Relaxed structures: Pd3Te2

In Pd3Te2, every Pd atom was replaced by Ni, Cu or Pt. Each began in the structure of Pd3Te2, and the atoms and the lattice relaxed within its symmetry.

Pd3Te2 (Cmcm), relaxed in r2SCAN (VASP):
{"group": "Cmcm", "cell": {"a": 3.897, "b": 12.765, "c": 7.98}, "sites": [["Pd", "4c", 0, 0.4667, 0.75], ["Pd", "8f", 0, 0.337, 0.0682], ["Te", "4a", 0, 0, 0], ["Te", "4c", 0, 0.2589, 0.75]]}

Pd3Te2 (Cmcm), relaxed in PBEsol (VASP):
{"group": "Cmcm", "cell": {"a": 3.873, "b": 12.508, "c": 7.917}, "sites": [["Pd", "4c", 0, 0.4681, 0.75], ["Pd", "8f", 0, 0.3356, 0.0657], ["Te", "4a", 0, 0, 0], ["Te", "4c", 0, 0.2581, 0.75]]}

Pd3Te2 (Cmcm), relaxed in BEEF-vdW (VASP):
{"group": "Cmcm", "cell": {"a": 3.945, "b": 12.902, "c": 8.123}, "sites": [["Pd", "4c", 0, 0.4667, 0.75], ["Pd", "8f", 0, 0.3368, 0.0667], ["Te", "4a", 0, 0, 0], ["Te", "4c", 0, 0.2583, 0.75]]}

Ni3Te2 (Cmcm), relaxed in r2SCAN (VASP):
{"group": "Cmcm", "cell": {"a": 3.75, "b": 12.324, "c": 7.073}, "sites": [["Ni", "4c", 0, 0.4584, 0.75], ["Ni", "8f", 0, 0.3513, 0.0721], ["Te", "4a", 0, 0, 0], ["Te", "4c", 0, 0.2534, 0.75]]}

Ni3Te2 (Cmcm), relaxed in PBEsol (VASP):
{"group": "Cmcm", "cell": {"a": 3.741, "b": 12.159, "c": 7.003}, "sites": [["Ni", "4c", 0, 0.4588, 0.75], ["Ni", "8f", 0, 0.3502, 0.0708], ["Te", "4a", 0, 0, 0], ["Te", "4c", 0, 0.2524, 0.75]]}

Ni3Te2 (Cmcm), relaxed in BEEF-vdW (VASP):
{"group": "Cmcm", "cell": {"a": 3.811, "b": 12.449, "c": 7.173}, "sites": [["Ni", "4c", 0, 0.4586, 0.75], ["Ni", "8f", 0, 0.3505, 0.0713], ["Te", "4a", 0, 0, 0], ["Te", "4c", 0, 0.253, 0.75]]}

Cu3Te2 (Cmcm), unstable to distortion according to a learned potential, relaxed in PBEsol (VASP):
{"group": "Cmcm", "cell": {"a": 3.951, "b": 12.857, "c": 7.171}, "sites": [["Cu", "4c", 0, 0.4601, 0.75], ["Cu", "8f", 0, 0.3563, 0.074], ["Te", "4a", 0, 0, 0], ["Te", "4c", 0, 0.2537, 0.75]]}

Cu3Te2 (Cmcm), unstable to distortion according to a learned potential, relaxed in BEEF-vdW (VASP):
{"group": "Cmcm", "cell": {"a": 4.036, "b": 13.293, "c": 7.396}, "sites": [["Cu", "4c", 0, 0.4584, 0.75], ["Cu", "8f", 0, 0.3552, 0.073], ["Te", "4a", 0, 0, 0], ["Te", "4c", 0, 0.2535, 0.75]]}

Pt3Te2 (Cmcm), unstable to distortion according to a learned potential, relaxed in PBEsol (VASP):
{"group": "Cmcm", "cell": {"a": 4.016, "b": 12.951, "c": 7.626}, "sites": [["Pt", "4c", 0, 0.4533, 0.75], ["Pt", "8f", 0, 0.3489, 0.0715], ["Te", "4a", 0, 0, 0], ["Te", "4c", 0, 0.251, 0.75]]}

Pt3Te2 (Cmcm), unstable to distortion according to a learned potential, relaxed in BEEF-vdW (VASP):
{"group": "Cmcm", "cell": {"a": 4.071, "b": 13.258, "c": 7.826}, "sites": [["Pt", "4c", 0, 0.4523, 0.75], ["Pt", "8f", 0, 0.3494, 0.0723], ["Te", "4a", 0, 0, 0], ["Te", "4c", 0, 0.2521, 0.75]]}

Cu3Te2 (Cmcm), held on the lattice of Pd3Te2, relaxed in r2SCAN (VASP):
{"group": "Cmcm", "cell": {"a": 3.897, "b": 12.766, "c": 7.98}, "sites": [["Cu", "4c", 0, 0.4645, 0.75], ["Cu", "8f", 0, 0.3543, 0.0877], ["Te", "4a", 0, 0, 0], ["Te", "4c", 0, 0.2584, 0.75]]}

Cu3Te2 (Cmcm), held on the lattice of Pd3Te2, relaxed in PBEsol (VASP):
{"group": "Cmcm", "cell": {"a": 3.873, "b": 12.508, "c": 7.917}, "sites": [["Cu", "4c", 0, 0.4668, 0.75], ["Cu", "8f", 0, 0.3521, 0.0841], ["Te", "4a", 0, 0, 0], ["Te", "4c", 0, 0.2591, 0.75]]}

Cu3Te2 (Cmcm), held on the lattice of Pd3Te2, relaxed in BEEF-vdW (VASP):
{"group": "Cmcm", "cell": {"a": 3.945, "b": 12.903, "c": 8.123}, "sites": [["Cu", "4c", 0, 0.4633, 0.75], ["Cu", "8f", 0, 0.3532, 0.0844], ["Te", "4a", 0, 0, 0], ["Te", "4c", 0, 0.2574, 0.75]]}
